Relaxed structures: MgGeN2

In MgGeN2, every Ge atom was replaced by Si or Sn. Each began in the structure of MgGeN2, and the atoms and the lattice relaxed within its symmetry.

MgGeN2 (R3m), relaxed in PBE+D3(BJ) (SIESTA):
{"group": "R3m", "cell": {"a": 3.232, "c": 16.272}, "sites": [["Ge", "3a", 0, 0, 0.4915], ["Mg", "3a", 0, 0, 0.0038], ["N", "3a", 0, 0, 0.382], ["N", "3a", 0, 0, 0.8726]]}

MgSiN2 (R3m), relaxed in PBE+D3(BJ) (SIESTA):
{"group": "R3m", "cell": {"a": 3.084, "c": 15.908}, "sites": [["Mg", "3a", 0, 0, 0.0029], ["N", "3a", 0, 0, 0.3877], ["N", "3a", 0, 0, 0.8681], ["Si", "3a", 0, 0, 0.4913]]}

MgSnN2 (R3m), relaxed in PBE+D3(BJ) (SIESTA):
{"group": "R3m", "cell": {"a": 3.44, "c": 16.94}, "sites": [["Mg", "3a", 0, 0, 0.0045], ["N", "3a", 0, 0, 0.374], ["N", "3a", 0, 0, 0.8781], ["Sn", "3a", 0, 0, 0.4934]]}

MgSiN2 (R3m), held on the lattice of MgGeN2, relaxed in PBE+D3(BJ) (SIESTA):
{"group": "R3m", "cell": {"a": 3.232, "c": 16.273}, "sites": [["Mg", "3a", 0, 0, 0.0054], ["N", "3a", 0, 0, 0.3875], ["N", "3a", 0, 0, 0.8666], ["Si", "3a", 0, 0, 0.4905]]}
